Relaxed structures: V3Cr3Ge2

Shear strain was applied to V3Cr3Ge2 between [010] and [001]. The strain is the decrease of the right angle between them, in hundredths of a radian. Only the atoms relaxed in the strained cells.

V3Cr3Ge2 (Pmm2), relaxed in PBEsol (VASP):
{"group": "Pmm2", "cell": {"a": 4.597, "b": 4.617, "c": 4.606}, "sites": [["Cr", "1a", 0, 0, 0.5011], ["Cr", "2h", 0.5, 0.2491, 0.7516], ["Ge", "1b", 0, 0.5, 0.7507], ["Ge", "1c", 0.5, 0, 0.2529], ["V", "1a", 0, 0, 0.9988], ["V", "2f", 0.2506, 0.5, 0.2517]]}

V3Cr3Ge2 (Pmm2), +1.5% shear strain between [010] and [001], relaxed in r2SCAN (VASP):
{"group": "Pm", "cell": {"a": 4.63, "b": 4.626, "c": 4.632, "beta": 90.86}, "sites": [["Cr", "1a", 0.5006, 0, 0.9989], ["Cr", "1b", 0.7512, 0.5, 0.7512], ["Cr", "1b", 0.7532, 0.5, 0.2488], ["Ge", "1a", 0.7503, 0, 0.4994], ["Ge", "1b", 0.2536, 0.5, 0.0002], ["V", "1a", 0.9987, 0, 0.0009], ["V", "2c", 0.2513, 0.2507, 0.5003]]}

V3Cr3Ge2 (Pmm2), +1.5% shear strain between [010] and [001], relaxed in PBEsol (VASP):
{"group": "Pm", "cell": {"a": 4.606, "b": 4.597, "c": 4.617, "beta": 90.86}, "sites": [["Cr", "1a", 0.5011, 0, 0.999], ["Cr", "1b", 0.7508, 0.5, 0.7509], ["Cr", "1b", 0.7525, 0.5, 0.249], ["Ge", "1a", 0.7507, 0, 0.4995], ["Ge", "1b", 0.2529, 0.5, 0.0001], ["V", "1a", 0.9988, 0, 0.0009], ["V", "2c", 0.2517, 0.2507, 0.5003]]}

V3Cr3Ge2 (Pmm2), +3% shear strain between [010] and [001], relaxed in r2SCAN (VASP):
{"group": "Pm", "cell": {"a": 4.631, "b": 4.626, "c": 4.633, "beta": 91.72}, "sites": [["Cr", "1a", 0.5006, 0, 0.9978], ["Cr", "1b", 0.7502, 0.5, 0.7513], ["Cr", "1b", 0.7541, 0.5, 0.2487], ["Ge", "1a", 0.7504, 0, 0.4988], ["Ge", "1b", 0.2535, 0.5, 0.0004], ["V", "1a", 0.9986, 0, 0.0018], ["V", "2c", 0.2514, 0.2507, 0.5006]]}

V3Cr3Ge2 (Pmm2), +3% shear strain between [010] and [001], relaxed in PBEsol (VASP):
{"group": "Pm", "cell": {"a": 4.606, "b": 4.597, "c": 4.618, "beta": 91.72}, "sites": [["Cr", "1a", 0.5011, 0, 0.998], ["Cr", "1b", 0.7499, 0.5, 0.751], ["Cr", "1b", 0.7534, 0.5, 0.2489], ["Ge", "1a", 0.7508, 0, 0.499], ["Ge", "1b", 0.2528, 0.5, 0.0003], ["V", "1a", 0.9987, 0, 0.0017], ["V", "2c", 0.2517, 0.2507, 0.5005]]}

V3Cr3Ge2 (Pmm2), +4.5% shear strain between [010] and [001], relaxed in r2SCAN (VASP):
{"group": "Pm", "cell": {"a": 4.631, "b": 4.626, "c": 4.633, "beta": 92.58}, "sites": [["Cr", "1a", 0.5006, 0, 0.9967], ["Cr", "1b", 0.7492, 0.5, 0.7514], ["Cr", "1b", 0.7551, 0.5, 0.2485], ["Ge", "1a", 0.7505, 0, 0.4983], ["Ge", "1b", 0.2535, 0.5, 0.0006], ["V", "1a", 0.9985, 0, 0.0027], ["V", "2c", 0.2514, 0.2507, 0.5009]]}

V3Cr3Ge2 (Pmm2), +4.5% shear strain between [010] and [001], relaxed in PBEsol (VASP):
{"group": "Pm", "cell": {"a": 4.607, "b": 4.597, "c": 4.619, "beta": 92.58}, "sites": [["Cr", "1a", 0.5011, 0, 0.997], ["Cr", "1b", 0.7491, 0.5, 0.751], ["Cr", "1b", 0.7542, 0.5, 0.2488], ["Ge", "1a", 0.7508, 0, 0.4985], ["Ge", "1b", 0.2528, 0.5, 0.0004], ["V", "1a", 0.9986, 0, 0.0026], ["V", "2c", 0.2518, 0.2507, 0.5008]]}
